Relaxed structures: Mn2SbPSe6

In a sheet of Mn2SbPSe6, every Mn atom was replaced by V, Fe or Ga. Each began in the structure of Mn2SbPSe6, and the atoms and the in-plane lattice relaxed within its symmetry.

A sheet of V2SbPSe6, spin-polarized, unstable to distortion according to a learned potential, relaxed in PBE (Quantum ESPRESSO):
10
Lattice="6.5539 0 0 -3.2769 5.6758 0 0 0 16.5551" pbc="T T F"
Sb 0 3.784 6.525
Se 4.61 0.416 7.002
Se 1.333 1.476 7.002
Se 3.889 3.784 7.002
V 0 0 8.517
V 3.277 1.892 8.517
P 0 3.784 9.185
Se -1.058 1.951 10.018
Se 2.116 3.784 10.018
Se -1.058 5.616 10.018

A sheet of Fe2SbPSe6, spin-polarized, relaxed in PBE (Quantum ESPRESSO):
10
Lattice="6.3286 0 0 -3.1643 5.4807 0 0 0 16.5591" pbc="T T F"
Sb 0 3.654 6.538
Se 4.509 0.503 7.114
Se 1.345 1.324 7.114
Se 3.638 3.654 7.114
Fe 0 0 8.524
Fe 3.164 1.827 8.524
P 0 3.654 9.169
Se 2.087 0.04 9.909
Se 5.251 1.787 9.909
Se 2.156 3.654 9.909

A sheet of Ga2SbPSe6, unstable to distortion according to a learned potential, relaxed in PBE (Quantum ESPRESSO):
10
Lattice="6.6435 0 0 -3.3217 5.7534 0 0 0 16.5389" pbc="T T F"
Sb 0 3.836 6.457
Se 4.656 0.394 6.948
Se 1.335 1.524 6.948
Se 3.974 3.836 6.948
Ga 0 0 8.473
Ga 3.322 1.918 8.473
P 0 3.836 9.203
Se -1.052 2.014 10.089
Se 2.103 3.836 10.089
Se -1.052 5.657 10.089
